Relaxed structures: Zn4SSe2Te

Films of Zn4SSe2Te with (11-20) faces were cut to different thicknesses. Each has the bulk's composition, and bare surfaces. Indices refer to the conventional cell of the ordered crystal (P3m1). The in-plane lattice was held at the bulk's, and all atoms relaxed.

The (11-20) surface of Zn4SSe2Te (P3m1), 4.0 Å film, relaxed in PBEsol:
16
Lattice="13.1697 0 0 0 6.9394 0 0 0 15.0034" pbc="T T F"
Te 10.792 5.784 6.063
Se 4.257 5.687 6.343
Se 0.991 3.466 6.357
S 7.492 3.573 6.582
Zn 13.112 5.472 7.115
Zn 3.2 3.732 7.193
Zn 9.641 3.813 7.233
Zn 6.464 5.484 7.189
Zn 3.2 0.263 7.81
Zn 9.641 0.343 7.77
Zn 6.464 2.014 7.815
Zn 13.112 2.002 7.889
S 7.492 0.103 8.421
Se 0.991 6.936 8.646
Se 4.257 2.217 8.661
Te 10.792 2.314 8.94

The (11-20) surface of Zn4SSe2Te (P3m1), 6.0 Å film, relaxed in PBEsol:
24
Lattice="13.1697 0 0 0 6.9394 0 0 0 17.0068" pbc="T T F"
Te 10.689 5.976 6.145
Se 0.958 3.352 6.377
Se 4.215 5.896 6.388
S 7.365 3.425 6.544
Zn 9.547 3.833 6.854
Zn 13.064 5.406 6.91
Zn 3.204 3.832 6.951
Zn 6.439 5.42 7.03
Se 4.244 2.28 8.503
Zn 6.747 2.33 8.503
Te 10.782 2.291 8.503
Zn 0.283 2.377 8.503
Zn 3.455 6.848 8.503
Zn 9.808 6.782 8.503
Se 0.962 6.911 8.503
S 7.434 6.933 8.503
Zn 6.439 5.42 9.977
Zn 3.204 3.832 10.056
Zn 13.064 5.406 10.097
Zn 9.547 3.833 10.153
S 7.365 3.425 10.462
Se 0.958 3.352 10.63
Se 4.215 5.896 10.619
Te 10.689 5.976 10.861

The (11-20) surface of Zn4SSe2Te (P3m1), 8.0 Å film, relaxed in PBEsol:
32
Lattice="13.1697 0 0 0 6.9394 0 0 0 19.0102" pbc="T T F"
Te 10.697 5.931 5.995
Se 0.948 3.384 6.398
Se 4.195 5.85 6.367
S 7.355 3.476 6.629
Zn 9.536 3.888 6.938
Zn 13.019 5.415 6.958
Zn 3.172 3.836 7.072
Zn 6.376 5.434 7.159
Zn 9.752 6.837 8.252
Zn 0.203 2.333 8.433
Zn 3.415 6.886 8.397
S 7.417 0.009 8.534
Zn 6.728 2.31 8.502
Te 10.73 2.298 8.55
Se 0.948 6.919 8.504
Se 4.237 2.275 8.569
Se 4.237 5.745 10.442
Se 0.948 3.449 10.506
S 7.417 3.479 10.476
Zn 6.728 5.78 10.509
Te 10.73 5.768 10.46
Zn 3.415 3.416 10.613
Zn 0.203 5.803 10.577
Zn 9.752 3.367 10.758
Zn 3.172 0.367 11.939
Zn 6.376 1.964 11.851
Zn 9.536 0.418 12.072
Zn 13.019 1.946 12.053
S 7.355 0.006 12.382
Se 4.195 2.381 12.644
Se 0.948 6.853 12.613
Te 10.697 2.461 13.015

The (11-20) surface of Zn4SSe2Te (P3m1), 10.0 Å film, relaxed in PBEsol:
40
Lattice="13.1697 0 0 0 6.9394 0 0 0 21.0135" pbc="T T F"
Te 10.674 5.961 6.014
Se 0.936 3.384 6.399
Se 4.184 5.877 6.417
S 7.31 3.47 6.66
Zn 9.498 3.893 6.855
Zn 12.999 5.413 6.953
Zn 3.159 3.848 7.053
Zn 6.359 5.435 7.205
Zn 9.737 6.84 8.297
Te 10.739 2.294 8.405
Zn 0.205 2.339 8.451
Se 4.224 2.268 8.527
Se 0.934 6.924 8.502
Zn 3.399 6.884 8.466
S 7.406 0.015 8.586
Zn 6.702 2.314 8.557
Se 0.969 3.444 10.507
Zn 3.428 3.444 10.507
Zn 9.711 3.404 10.507
S 7.383 3.465 10.507
Zn 0.158 5.762 10.507
Se 4.237 5.771 10.507
Zn 6.721 5.766 10.507
Te 10.699 5.797 10.507
S 7.406 0.015 12.428
Se 4.224 2.268 12.486
Zn 6.702 2.314 12.456
Se 0.934 6.924 12.512
Zn 3.399 6.884 12.548
Zn 0.205 2.339 12.563
Te 10.739 2.294 12.608
Zn 9.737 6.84 12.716
Zn 6.359 5.435 13.809
Zn 3.159 3.848 13.96
Zn 12.999 5.413 14.06
Zn 9.498 3.893 14.159
S 7.31 3.47 14.354
Se 0.936 3.384 14.615
Se 4.184 5.877 14.597
Te 10.674 5.961 14.999
